Relaxed structures: GeBi2Te4

One point defect at a time was put into GeBi2Te4: Te vacancy (next to 3 Bi); Bi vacancy (site 1 of 2); Li interstitial. The perfect cell has 28 atoms. Its lattice was held, and the atoms relaxed.

A neutral Te vacancy (next to 3 Bi) in GeBi2Te4 (R3m), 28-atom cell, relaxed in rVV10:
{"group": "R3m", "cell": {"a": 8.844, "c": 42.315}, "sites": [["Bi", "3a", 0, 0, 0.0028], ["Bi", "3a", 0, 0, 0.5692], ["Bi", "9b", 0.0035, 0.5017, 0.0032], ["Bi", "9b", 0.0196, 0.5098, 0.5704], ["Ge", "3a", 0, 0, 0.433], ["Ge", "9b", 0.0017, 0.5009, 0.4321], ["Te", "3a", 0, 0, 0.1311], ["Te", "3a", 0, 0, 0.284], ["Te", "3a", 0, 0, 0.7116], ["Te", "9b", 0.001, 0.5005, 0.7124], ["Te", "9b", 0.0011, 0.5006, 0.2883], ["Te", "9b", 0.004, 0.502, 0.8635], ["Te", "9b", 0.168, 0.336, 0.4654]]}

A neutral Bi vacancy (site 1 of 2) in GeBi2Te4 (R3m), 28-atom cell, relaxed in rVV10:
{"group": "R3m", "cell": {"a": 8.844, "c": 42.315}, "sites": [["Bi", "3a", 0, 0, 0.4957], ["Bi", "9b", 0.0007, 0.5004, 0.5038], ["Bi", "9b", 0.17, 0.3399, 0.4015], ["Ge", "3a", 0, 0, 0.9266], ["Ge", "9b", 0.1679, 0.3358, 0.2674], ["Te", "3a", 0, 0, 0.2141], ["Te", "3a", 0, 0, 0.3618], ["Te", "3a", 0, 0, 0.6365], ["Te", "3a", 0, 0, 0.7886], ["Te", "9b", 0.0002, 0.5001, 0.6311], ["Te", "9b", 0.0021, 0.501, 0.2135], ["Te", "9b", 0.0059, 0.5029, 0.7885], ["Te", "9b", 0.172, 0.344, 0.6962]]}

A neutral Li interstitial in GeBi2Te4 (R3m), 28-atom cell, relaxed in rVV10:
{"group": "R3m", "cell": {"a": 8.844, "c": 42.315}, "sites": [["Bi", "3a", 0, 0, 0.0044], ["Bi", "3a", 0, 0, 0.5746], ["Bi", "9b", 0.0004, 0.5002, 0.0036], ["Bi", "9b", 0.0054, 0.5027, 0.5718], ["Ge", "3a", 0, 0, 0.427], ["Ge", "9b", 0.1704, 0.3408, 0.7636], ["Li", "3a", 0, 0, 0.4964], ["Te", "3a", 0, 0, 0.1312], ["Te", "3a", 0, 0, 0.2884], ["Te", "3a", 0, 0, 0.7126], ["Te", "3a", 0, 0, 0.8626], ["Te", "9b", 0.0001, 0.5001, 0.1287], ["Te", "9b", 0.0006, 0.5003, 0.7126], ["Te", "9b", 0.0016, 0.5008, 0.8646], ["Te", "9b", 0.1675, 0.3351, 0.6223]]}
